Relaxed structures: FeRh2Se4

In FeRh2Se4, one Fe atom in 4 was replaced by Al or Au. All runs used one cell of 28 atoms, in which the atoms and the lattice relaxed.

FeRh2Se4 (P-1), spin-polarized, relaxed in r2SCAN:
{"group": "P-1", "cell": {"a": 3.726, "b": 6.475, "c": 6.648, "alpha": 61.46, "beta": 73.87, "gamma": 89.95}, "sites": [["Fe", "1a", 0, 0, 0], ["Rh", "2i", 0.2558, 0.2466, 0.4885], ["Se", "2i", 0.1335, 0.8056, 0.7349], ["Se", "2i", 0.3665, 0.7003, 0.2661]]}

FeRh2Se4 (P-1), spin-polarized, relaxed in HSE06:
{"group": "P-1", "cell": {"a": 6.744, "b": 6.838, "c": 7.41, "alpha": 106.06, "beta": 105.74, "gamma": 113.3}, "sites": [["Fe", "1a", 0, 0, 0], ["Fe", "1b", 0, 0, 0.5], ["Rh", "2i", 0.2625, 0.7536, 0.5041], ["Rh", "2i", 0.2625, 0.7538, 0.0039], ["Se", "2i", 0.0316, 0.3049, 0.8335], ["Se", "2i", 0.0317, 0.3048, 0.3335], ["Se", "2i", 0.465, 0.1889, 0.164], ["Se", "2i", 0.4651, 0.1886, 0.664]]}

FeRh2Se4 (P-1), spin-polarized, relaxed in PBE0:
{"group": "P-1", "cell": {"a": 6.748, "b": 6.841, "c": 7.408, "alpha": 106.03, "beta": 105.75, "gamma": 113.35}, "sites": [["Fe", "1a", 0, 0, 0], ["Fe", "1b", 0, 0, 0.5], ["Rh", "2i", 0.2624, 0.7536, 0.504], ["Rh", "2i", 0.2624, 0.7538, 0.0038], ["Se", "2i", 0.0317, 0.3048, 0.8335], ["Se", "2i", 0.0318, 0.3048, 0.3336], ["Se", "2i", 0.465, 0.1889, 0.1639], ["Se", "2i", 0.4652, 0.1886, 0.6639]]}

Al substituting for Fe in FeRh2Se4 (P-1), 1 in 4, spin-polarized, relaxed in r2SCAN:
{"group": "P-1", "cell": {"a": 7.505, "b": 8.472, "c": 8.5, "alpha": 99.23, "beta": 90.59, "gamma": 90.16}, "sites": [["Al", "1a", 0, 0, 0], ["Fe", "1h", 0.5, 0.5, 0.5], ["Fe", "2i", 0.2569, 0.7394, 0.2613], ["Rh", "2i", 0.009, 0.2484, 0.2438], ["Rh", "2i", 0.2413, 0.4923, 0.9953], ["Rh", "2i", 0.2577, 0.0088, 0.5032], ["Rh", "2i", 0.4947, 0.2345, 0.2421], ["Se", "2i", 0.0005, 0.0463, 0.7023], ["Se", "2i", 0.0071, 0.5286, 0.2002], ["Se", "2i", 0.2484, 0.7208, 0.5585], ["Se", "2i", 0.2524, 0.2107, 0.04], ["Se", "2i", 0.253, 0.7888, 0.9603], ["Se", "2i", 0.2563, 0.2834, 0.4428], ["Se", "2i", 0.496, 0.9578, 0.3017], ["Se", "2i", 0.4997, 0.4727, 0.799]]}

Al substituting for Fe in FeRh2Se4 (P-1), 1 in 4, spin-polarized, relaxed in PBEsol:
{"group": "P-1", "cell": {"a": 7.439, "b": 8.225, "c": 8.279, "alpha": 102.37, "beta": 90.47, "gamma": 90.21}, "sites": [["Al", "1a", 0, 0, 0], ["Fe", "1h", 0.5, 0.5, 0.5], ["Fe", "2i", 0.2538, 0.7449, 0.2556], ["Rh", "2i", 0.0113, 0.7534, 0.7484], ["Rh", "2i", 0.2426, 0.012, 0.5165], ["Rh", "2i", 0.2593, 0.4911, 0.9822], ["Rh", "2i", 0.4893, 0.7569, 0.7649], ["Se", "2i", 0.0067, 0.7011, 0.0491], ["Se", "2i", 0.0097, 0.7912, 0.461], ["Se", "2i", 0.2526, 0.5422, 0.7016], ["Se", "2i", 0.2531, 0.4494, 0.2795], ["Se", "2i", 0.2554, 0.0394, 0.2188], ["Se", "2i", 0.2586, 0.9699, 0.7972], ["Se", "2i", 0.4924, 0.7915, 0.4634], ["Se", "2i", 0.4942, 0.7081, 0.049]]}

Au substituting for Fe in FeRh2Se4 (P-1), 1 in 4, spin-polarized, relaxed in PBEsol:
{"group": "P-1", "cell": {"a": 7.395, "b": 8.274, "c": 8.352, "alpha": 101.5, "beta": 90.12, "gamma": 91.31}, "sites": [["Au", "1a", 0, 0, 0], ["Fe", "1h", 0.5, 0.5, 0.5], ["Fe", "2i", 0.2498, 0.7498, 0.2484], ["Rh", "2i", 0.0147, 0.7341, 0.7297], ["Rh", "2i", 0.2434, 0.0089, 0.5172], ["Rh", "2i", 0.2629, 0.4873, 0.9806], ["Rh", "2i", 0.4878, 0.745, 0.7574], ["Se", "2i", 0.0048, 0.7892, 0.4504], ["Se", "2i", 0.0152, 0.6908, 0.033], ["Se", "2i", 0.2483, 0.5259, 0.6963], ["Se", "2i", 0.2527, 0.4613, 0.2839], ["Se", "2i", 0.253, 0.0528, 0.2333], ["Se", "2i", 0.26, 0.9523, 0.7882], ["Se", "2i", 0.4894, 0.7933, 0.4582], ["Se", "2i", 0.4935, 0.7136, 0.0457]]}
